Relaxed structures: Ge5SiN8

Biaxial strain was applied to Ge5SiN8 in the (100) plane. Positive strain is tensile. Indices refer to the conventional cell of the ordered crystal (Pm). On the hexagonal axes of the simpler crystal in which Si and Ge aren't told apart, (100) is of the type {10-10}. The atoms and the rest of the lattice relaxed, so that the only stress is the imposed one.

Ge5SiN8 (Pm), -2% biaxial strain in the (100) plane, relaxed in PBEsol:
{"group": "Pm", "cell": {"a": 7.828, "b": 2.993, "c": 8.035, "beta": 118.98}, "sites": [["Ge", "1a", 0.7623, 0, 0.1688], ["Ge", "1a", 0.8269, 0, 0.5812], ["Ge", "1b", 0.1753, 0.5, 0.4129], ["Ge", "1b", 0.2369, 0.5, 0.8371], ["Ge", "1b", 0.5976, 0.5, 0.7652], ["N", "1a", 0.0257, 0, 0.3344], ["N", "1a", 0.3004, 0, 0.9871], ["N", "1a", 0.6547, 0, 0.3257], ["N", "1a", 0.673, 0, 0.6939], ["N", "1b", 0.335, 0.5, 0.6715], ["N", "1b", 0.3364, 0.5, 0.3023], ["N", "1b", 0.696, 0.5, 0.0237], ["N", "1b", 0.9756, 0.5, 0.6608], ["Si", "1a", 0.4042, 0, 0.2354]]}

Ge5SiN8 (Pm), -1% biaxial strain in the (100) plane, relaxed in PBEsol:
{"group": "Pm", "cell": {"a": 7.908, "b": 3.024, "c": 8.004, "beta": 119.43}, "sites": [["Ge", "1a", 0.7613, 0, 0.1697], ["Ge", "1a", 0.828, 0, 0.5864], ["Ge", "1b", 0.1741, 0.5, 0.4075], ["Ge", "1b", 0.2379, 0.5, 0.8362], ["Ge", "1b", 0.5953, 0.5, 0.7644], ["N", "1a", 0.026, 0, 0.3296], ["N", "1a", 0.3022, 0, 0.9859], ["N", "1a", 0.656, 0, 0.3282], ["N", "1a", 0.6728, 0, 0.6966], ["N", "1b", 0.3337, 0.5, 0.6689], ["N", "1b", 0.3384, 0.5, 0.3017], ["N", "1b", 0.6926, 0.5, 0.0249], ["N", "1b", 0.9752, 0.5, 0.6638], ["Si", "1a", 0.4065, 0, 0.2361]]}

Ge5SiN8 (Pm), +1% biaxial strain in the (100) plane, relaxed in PBEsol:
{"group": "Pm", "cell": {"a": 7.943, "b": 3.085, "c": 7.964, "beta": 119.04}, "sites": [["Ge", "1a", 0.2333, 0, 0.8295], ["Ge", "1a", 0.589, 0, 0.7608], ["Ge", "1b", 0.4046, 0.5, 0.2387], ["Ge", "1b", 0.7748, 0.5, 0.1722], ["Ge", "1b", 0.8282, 0.5, 0.5912], ["N", "1a", 0.3218, 0, 0.3051], ["N", "1a", 0.3257, 0, 0.6583], ["N", "1a", 0.7057, 0, 0.0266], ["N", "1a", 0.9706, 0, 0.6711], ["N", "1b", 0.0415, 0.5, 0.3417], ["N", "1b", 0.3038, 0.5, 0.9742], ["N", "1b", 0.6606, 0.5, 0.6885], ["N", "1b", 0.667, 0.5, 0.3313], ["Si", "1a", 0.1734, 0, 0.4108]]}

Ge5SiN8 (Pm), +2% biaxial strain in the (100) plane, relaxed in PBEsol:
{"group": "Pm", "cell": {"a": 7.914, "b": 3.115, "c": 7.934, "beta": 118.12}, "sites": [["Ge", "1a", 0.229, 0, 0.8301], ["Ge", "1a", 0.588, 0, 0.761], ["Ge", "1b", 0.4057, 0.5, 0.2387], ["Ge", "1b", 0.7789, 0.5, 0.1715], ["Ge", "1b", 0.8269, 0.5, 0.5893], ["N", "1a", 0.3244, 0, 0.3062], ["N", "1a", 0.3248, 0, 0.6594], ["N", "1a", 0.7103, 0, 0.0269], ["N", "1a", 0.9679, 0, 0.67], ["N", "1b", 0.0439, 0.5, 0.3432], ["N", "1b", 0.2996, 0.5, 0.9737], ["N", "1b", 0.6577, 0.5, 0.6873], ["N", "1b", 0.668, 0.5, 0.3302], ["Si", "1a", 0.1749, 0, 0.4127]]}

Ge5SiN8 (Pm), +2% biaxial strain in the (100) plane, other dimensions held, relaxed in PBEsol:
{"group": "Pm", "cell": {"a": 8.013, "b": 3.115, "c": 8.035, "beta": 118.97}, "sites": [["Ge", "1a", 0.2306, 0, 0.827], ["Ge", "1a", 0.5896, 0, 0.7634], ["Ge", "1b", 0.4041, 0.5, 0.2362], ["Ge", "1b", 0.7768, 0.5, 0.1743], ["Ge", "1b", 0.826, 0.5, 0.5911], ["N", "1a", 0.3231, 0, 0.3044], ["N", "1a", 0.326, 0, 0.6582], ["N", "1a", 0.7067, 0, 0.0289], ["N", "1a", 0.9684, 0, 0.6692], ["N", "1b", 0.0437, 0.5, 0.3417], ["N", "1b", 0.3009, 0.5, 0.9717], ["N", "1b", 0.6616, 0.5, 0.6918], ["N", "1b", 0.6668, 0.5, 0.3314], ["Si", "1a", 0.1756, 0, 0.4107]]}
